Relaxed structures: In5AlP5As

In In5AlP5As, one P atom in 15 (site 1 of 5) was replaced by C, Se or Sb. All runs used one cell of 36 atoms, in which the atoms and the lattice relaxed.

In5AlP5As (Cm), relaxed in r2SCAN:
{"group": "Cm", "cell": {"a": 13.74, "b": 4.144, "c": 11.739, "beta": 115.21}, "sites": [["Al", "2a", 0.0005, 0, 0.5008], ["As", "2a", 0.3313, 0.5, 0.0411], ["In", "2a", 0.0036, 0, 0.9994], ["In", "2a", 0.1619, 0.5, 0.8216], ["In", "2a", 0.1649, 0.5, 0.3393], ["In", "2a", 0.334, 0, 0.6607], ["In", "2a", 0.3356, 0, 0.1791], ["P", "2a", 0.0016, 0.5, 0.3928], ["P", "2a", 0.16, 0, 0.6923], ["P", "2a", 0.1645, 0, 0.2131], ["P", "2a", 0.343, 0.5, 0.5383], ["P", "2a", 0.4991, 0, 0.8715]]}

C substituting for P (site 1 of 5) in In5AlP5As (Cm), 1 in 15, relaxed in r2SCAN:
36
Lattice="6.8158 6.1126 -0.0134 -6.8158 6.1126 0.0134 -4.9776 0 10.5963" pbc="T T T"
In 6.7 6.113 -0.014
P -0.633 2.057 1.371
P -0.64 6.113 1.374
P -0.633 10.168 1.371
In -3.107 2.06 1.916
In -3.136 6.113 1.903
In -3.107 10.165 1.916
P -3.734 4.095 3.333
P 3.119 6.113 3.276
P -3.734 8.13 3.333
In 0.536 2.051 3.626
In 0.581 6.113 3.613
In 0.536 10.175 3.626
P -0.22 4.105 4.933
P -0.22 8.12 4.933
P -6.939 6.113 4.969
Al -9.285 6.113 5.347
Al -2.568 4.382 5.437
Al -2.568 7.843 5.437
P -3.031 2.117 6.416
C -3.024 6.113 6.379
P -3.031 10.108 6.416
In -5.206 6.113 6.908
In -5.516 2.033 7.005
In -5.516 10.193 7.005
P -6.108 4.134 8.304
P 0.587 6.113 8.325
P -6.108 8.091 8.304
In -1.981 6.113 8.359
In -1.809 2.033 8.652
In -1.809 10.192 8.652
As -2.436 4.13 10.117
As -2.436 8.095 10.117
As -9.326 6.113 10.168
In -5.009 4.083 10.578
In -5.009 8.142 10.578

C substituting for P (site 1 of 5) in In5AlP5As (Cm), 1 in 15, relaxed in PBEsol:
36
Lattice="6.7855 6.0876 -0.013 -6.7855 6.0876 0.013 -4.9549 0 10.5462" pbc="T T T"
P -0.629 2.049 1.364
P -0.638 6.088 1.369
P -0.629 10.126 1.364
In -3.092 2.052 1.908
In -3.122 6.088 1.896
In -3.092 10.123 1.908
P -3.717 4.076 3.317
P 3.103 6.088 3.259
P -3.717 8.099 3.317
In 0.535 2.041 3.608
In 0.578 6.088 3.598
In 0.535 10.134 3.608
P -0.218 4.086 4.909
P -0.218 8.089 4.909
P -6.901 6.088 4.95
Al -9.244 6.088 5.325
Al -2.558 4.367 5.416
Al -2.558 7.808 5.416
P -3.017 2.114 6.378
C -3.016 6.088 6.361
P -3.017 10.061 6.378
In -5.182 6.088 6.878
In -5.489 2.025 6.971
In -5.489 10.15 6.971
P -6.082 4.119 8.261
In -1.97 6.088 8.319
P 0.584 6.088 8.283
P -6.082 8.056 8.261
In -1.803 2.026 8.607
In -1.803 10.149 8.607
As -2.422 4.117 10.069
As -9.285 6.088 10.118
As -2.422 8.058 10.069
In -4.987 4.067 10.526
In 1.712 6.088 10.532
In -4.987 8.108 10.526

Se substituting for P (site 1 of 5) in In5AlP5As (Cm), 1 in 15, relaxed in r2SCAN:
36
Lattice="6.8927 6.2522 0.0014 -6.8927 6.2522 -0.0014 -5.0107 0 10.6651" pbc="T T T"
In -0.063 4.171 0.025
In 6.862 6.252 0.018
In -0.063 8.333 0.025
P -0.632 2.08 1.369
P -0.631 6.252 1.375
P -0.632 10.425 1.369
In -3.123 2.085 1.906
In -3.116 6.252 1.899
In -3.123 10.42 1.906
P -3.738 4.169 3.273
P 3.146 6.252 3.272
P -3.738 8.335 3.273
In 0.595 2.09 3.609
In 0.592 6.252 3.612
In 0.595 10.414 3.609
P -0.141 4.166 4.917
P -7.061 6.252 4.887
P -0.141 8.339 4.917
Al -2.479 4.047 5.265
Al 4.373 6.252 5.308
Al -2.479 8.457 5.265
P -3.066 2.059 6.472
Se -3.061 6.252 6.474
P -3.066 10.445 6.472
In -5.588 2.088 7.039
In -5.588 10.417 7.039
In -5.766 6.252 7.078
P -6.215 4.149 8.407
P 0.718 6.252 8.393
P -6.215 8.356 8.407
In -1.853 2.083 8.747
In -1.853 10.422 8.747
In -1.761 6.252 8.907
As -2.489 4.142 10.237
As -9.355 6.252 10.22
As -2.489 8.362 10.237

Se substituting for P (site 1 of 5) in In5AlP5As (Cm), 1 in 15, relaxed in PBEsol:
36
Lattice="6.8644 6.2279 0.0018 -6.8644 6.2279 -0.0018 -4.9895 0 10.6134" pbc="T T T"
In -0.066 4.155 0.027
In 6.829 6.228 0.019
In -0.066 8.301 0.027
P -0.631 2.071 1.363
P -0.63 6.228 1.368
P -0.631 10.384 1.363
In -3.109 2.077 1.899
In -3.104 6.228 1.89
In -3.109 10.379 1.899
P -3.728 4.154 3.252
P 3.132 6.228 3.252
P -3.728 8.302 3.252
In 0.593 2.083 3.592
In 0.592 6.228 3.593
In 0.593 10.373 3.592
P -0.134 4.151 4.892
P -7.027 6.228 4.861
P -0.134 8.305 4.892
Al -2.469 4.034 5.242
Al -2.469 8.421 5.242
Al 4.356 6.228 5.285
P -3.055 2.05 6.444
Se -3.05 6.228 6.446
P -3.055 10.406 6.444
In -5.563 2.08 7.005
In -5.739 6.228 7.043
In -5.563 10.376 7.005
P -6.189 4.131 8.367
P 0.716 6.228 8.35
P -6.189 8.325 8.367
In -1.843 2.073 8.701
In -1.843 10.383 8.701
In -1.753 6.228 8.863
As -2.479 4.123 10.189
As -9.317 6.228 10.17
As -2.479 8.333 10.189

Sb substituting for P (site 1 of 5) in In5AlP5As (Cm), 1 in 15, relaxed in r2SCAN:
36
Lattice="6.9083 6.2613 -0.0055 -6.9083 6.2613 0.0055 -5.0327 0 10.6912" pbc="T T T"
In -0.073 4.172 0.017
In 6.899 6.261 0.011
In -0.073 8.351 0.017
P -0.629 2.076 1.373
P -0.626 6.261 1.372
P -0.629 10.446 1.373
In -3.131 2.079 1.9
In -3.106 6.261 1.911
In -3.131 10.444 1.9
P -3.734 4.158 3.251
P 3.137 6.261 3.269
P -3.734 8.364 3.251
In -6.285 4.19 3.613
In 0.583 6.261 3.618
In -6.285 8.333 3.613
P -0.114 4.144 4.904
P -7.099 6.261 4.904
P -0.114 8.379 4.904
Al -2.47 4.006 5.255
Al 4.365 6.261 5.311
Al -2.47 8.517 5.255
P -3.089 2.037 6.498
Sb -3.086 6.261 6.505
P -3.089 10.485 6.498
In -5.619 2.092 7.066
In -5.793 6.261 7.108
In -5.619 10.43 7.066
P -6.281 4.145 8.44
P 0.724 6.261 8.428
P -6.281 8.377 8.44
In -1.891 2.105 8.792
In -1.891 10.417 8.792
In -1.774 6.261 8.936
As -2.518 4.162 10.286
As -9.375 6.261 10.262
As -2.518 8.361 10.286

Sb substituting for P (site 1 of 5) in In5AlP5As (Cm), 1 in 15, relaxed in PBEsol:
36
Lattice="6.8795 6.2371 -0.0043 -6.8795 6.2371 0.0043 -5.0099 0 10.6403" pbc="T T T"
In -0.076 4.155 0.017
In 6.868 6.237 0.013
In -0.076 8.319 0.017
P -0.627 2.068 1.367
P -0.623 6.237 1.365
P -0.627 10.406 1.367
In -3.118 2.071 1.892
In -3.091 6.237 1.905
In -3.118 10.403 1.892
P -3.72 4.143 3.231
P -3.72 8.331 3.231
P 3.121 6.237 3.251
In -6.256 4.173 3.595
In 0.582 6.237 3.601
In -6.256 8.301 3.595
P -0.106 4.129 4.88
P -7.064 6.237 4.878
P -0.106 8.345 4.88
Al -2.457 3.986 5.23
Al -2.457 8.489 5.23
Al 4.347 6.237 5.289
P -3.077 2.028 6.473
Sb -3.072 6.237 6.468
P -3.077 10.447 6.473
In -5.594 2.084 7.033
In -5.594 10.39 7.033
In -5.768 6.237 7.073
P -6.254 4.13 8.398
P 0.723 6.237 8.388
P -6.254 8.345 8.398
In -1.881 2.098 8.751
In -1.881 10.377 8.751
In -1.764 6.237 8.889
As -2.507 4.147 10.237
As -9.332 6.237 10.214
As -2.507 8.328 10.237
